Computed properties of CdAl8 (I4/mmm)

This crystal was derived from AuAl8 (I4/mmm) by replacing Au by Cd.

We optimised the atoms and lattice with plane-wave r2SCAN in VASP, keeping the symmetry. For comparison we relaxed it with the machine-learned potential PET-MAD-S 1.6.

Computing times, on virtual CPUs of a shared Intel Xeon server
Method | k-points | One run
r2SCAN (VASP) | 8×8×8 | 5.3 min on 1 CPU
PET-MAD-S 1.6 | n/a | under 1 s on 1 CPU
One run is the wall time to compute the 9-atom cell from scratch, at fixed geometry with those k-points, plus any analysis of its bands, orbitals and charges, which differs between methods.

In a related crystal, the density of states at E_F still moved on a denser k-mesh. The density of states is a broadened average over interpolated bands, and can be 20% or more from the value at the Fermi level itself.

data_CdAl8
_symmetry_space_group_name_H-M 'I4/mmm'
_symmetry_Int_Tables_number 139
_cell_length_a 8.629
_cell_length_b 8.629
_cell_length_c 4.029
_cell_angle_alpha 90
_cell_angle_beta 90
_cell_angle_gamma 90
loop_
_atom_site_label
_atom_site_fract_x
_atom_site_fract_y
_atom_site_fract_z
Al1 0.3288 0.3288 0
Al2 0 0.3377 0
Cd1 0 0 0

At 0 K, PET-MAD-S 1.6 finds no imaginary vibration in a supercell of 72 atoms. In r2SCAN it is unstable against its elements.

Property | r2SCAN | PET-MAD-S 1.6
Formation energy (eV/atom) | 0.074 | 0.057
Volume per atom (Å³) | 16.67 | 16.69
Bulk modulus (GPa) | n/a | 82
Density of states at E_F (states/eV per atom) | 0.31 | n/a

It has no band gap in r2SCAN, and the states at the Fermi level are mainly Al p and Al s.